Cubic SrCdDySbO6 from first principles

SrCdDySbO6 was built from SrCaDySbO6 (F-43m) by replacing Ca by Cd.

Method
VASP relaxed the cell in PBE, with PBE PAW potentials (O, Sr_sv, Cd, Sb, Dy), a 520 eV cutoff, Gaussian smearing of 0.1 eV. A copy was also relaxed with the machine-learned potential MACE-MPA-0.

Computing times, on virtual CPUs of a shared server
Method | k-points | One run
PBE (VASP) | 6×6×6 | 3.3 min on 6 CPUs
r2SCAN (VASP) | 6×6×6 | 47 min on 2 CPUs
MACE-MPA-0 | n/a | under 1 s on 1 CPU
One run is the wall time to compute the 10-atom cell from scratch, at fixed geometry with those k-points, plus any analysis of its bands, orbitals and charges, which differs between methods.

A machine-learned potential finds that this structure, once disturbed, distorts and gains at least 160 meV per atom. The density of states is a broadened average over interpolated bands, and can be 20% or more from the value at the Fermi level itself. PBE often misses the gap of magnetic compounds like this one. PBE: Without U the 4f levels lie too near the Fermi level. The spins were started parallel, and another order may lie lower.

Structure
The crystal is cubic (F-43m). Its primitive cell in POSCAR format:
SrCdDySbO6
1.0
0 4.1704 4.1704
4.1704 0 4.1704
4.1704 4.1704 0
O Cd Sr Sb Dy
6 1 1 1 1
Direct
0.7386 0.2614 0.2614
0.2614 0.7386 0.7386
0.2614 0.7386 0.2614
0.7386 0.2614 0.7386
0.2614 0.2614 0.7386
0.7386 0.7386 0.2614
0.25 0.25 0.25
0.75 0.75 0.75
0.5 0.5 0.5
0 0 0

Stability
At 0 K, MACE-MPA-0 finds it unstable, with imaginary vibration at the zone centre (down to 244i cm⁻¹).

Properties
Property | Method and value
Formation energy (eV/atom) | PBE gives −2.073, MACE-MPA-0 gives −2.261
Spin moment per atom (μB) | PBE gives 0.53
Volume per atom (Å³) | PBE gives 14.51, MACE-MPA-0 gives 14.49
Density of states at E_F (states/eV per atom) | PBE gives 0.55

It has no band gap in PBE, and the states at the Fermi level are mainly Dy f.